Tetragonal GdScSi4 from first principles

This crystal was derived from GdYSi4 (C2; itself made from GdSi2 by substitution) by replacing Y by Sc.

We optimised the atoms and lattice with plane-wave PBEsol in VASP, keeping the symmetry. We then ran r2SCAN (VASP) on the result. For comparison we relaxed it with the machine-learned potential MACE-MPA-0.

Computing times, on virtual CPUs of a shared server
Method | k-points | One run
PBEsol (VASP) | 9×9×9 | 5.3 min on 8 CPUs
r2SCAN (VASP) | 9×9×9 | 16 min on 4 CPUs
MACE-MPA-0 | n/a | under 1 s on 1 CPU
One run is the wall time to compute the 6-atom cell from scratch, at fixed geometry with those k-points, plus any analysis of its bands, orbitals and charges, which differs between methods.

The density of states is a broadened average over interpolated bands, and can be 20% or more from the value at the Fermi level itself. PBEsol: Without U the 4f levels lie too near the Fermi level. r2SCAN: Without U the 4f levels lie too near the Fermi level. The spins were started parallel, and another order may lie lower.

data_GdScSi4
_symmetry_space_group_name_H-M 'I-4m2'
_symmetry_Int_Tables_number 119
_cell_length_a 3.821
_cell_length_b 3.821
_cell_length_c 14.695
_cell_angle_alpha 90
_cell_angle_beta 90
_cell_angle_gamma 90
loop_
_atom_site_label
_atom_site_fract_x
_atom_site_fract_y
_atom_site_fract_z
Si1 0 0.5 0.1664
Si2 0 0 0.4215
Sc1 0 0 0
Gd1 0.5 0 0.25

Property | PBEsol | MACE-MPA-0 | r2SCAN
Formation energy (eV/atom) | −0.553 | −0.473 | n/a
Spin moment per atom (μB) | 1.14 | n/a | 1.17
Volume per atom (Å³) | 17.88 | 18.01 | n/a
Bulk modulus (GPa) | n/a | 85 | n/a
Density of states at E_F (states/eV per atom) | 0.42 | n/a | 0.34

It has no band gap in PBEsol, and the states at the Fermi level are mainly Sc d, Gd f and Si p.

At 0 K, MACE-MPA-0 finds no imaginary vibration in a supercell of 24 atoms.